Tetragonal MoRh2Cu from first principles

The starting structure is a calculated one from the Alexandria database (agm003177850).

Structure relaxed by PBEsol in our DFT code. Relaxed separately: the hybrid HSE06 (our DFT code).

Computing times, on virtual CPUs of a shared AMD EPYC server
Method | k-points | One run
PBEsol (our DFT code) | 12×12×12 | 39 s on 1 CPU
r2SCAN (our DFT code) | 12×12×12 | 36 s on 1 CPU
r2SCAN-L (VASP) | 12×12×12 | not given
HSE06 (our DFT code) | 10×10×10 | 49 s on 6 CPUs
One run is the wall time to compute the 4-atom cell from scratch, at fixed geometry with those k-points, plus any analysis of its bands, orbitals and charges, which differs between methods.

The plasma energy is the unscreened one, from the bands' slopes on the Fermi surface, which was sampled on a fine grid of its own, and not on the k-mesh. It is not the plasmon's energy, which is shifted by transitions between bands. Among metals that have been measured, Drude fits to optical data mostly come within 10% of such values for simple and noble metals. They are up to about 40% lower for transition metals and their compounds, and lower still for strongly correlated ones. The mean over directions is a root mean square. The resistivity is only the part that phonons cause in a perfect, ordered crystal, by the Boltzmann equation with harmonic phonons and no thermal expansion. In tests, half of 74 compounds measured 1.1 to 2 times r2SCAN's value, or 1.2 to 2.1 times PBEsol's, in part from their defects. A quarter measured more, carbides often several times as much, and a few about a third less than was computed. The mean over directions is the inverse of the mean conductivity, and is near a polycrystal's value. HSE06 tends to make a metal's bands too wide and its moments too large, so a GGA is often nearer to measurement.

The crystal is tetragonal, I4/mmm (No. 139), with a = 3.833 Å, c = 7.296 Å. Its sites are Cu 2b (0, 0, 1/2); Mo 2a (0, 0, 0); Rh 4d (0, 1/2, 1/4).

Formation energy (eV/atom): PBEsol gives −0.128, HSE06 gives −0.171
Volume per atom (Å³): PBEsol gives 13.40, HSE06 gives 13.46
Resistivity from phonons at 300 K (mean over directions), in μΩ cm: PBEsol gives 12.2
Drude plasma energy (mean over directions), in eV: PBEsol gives 5.35

It has no band gap in PBEsol, and the states at the Fermi level are mainly Rh d and Mo d. It has none in HSE06 either.

At 0 K, PBEsol finds no imaginary vibration in a supercell of 500 atoms.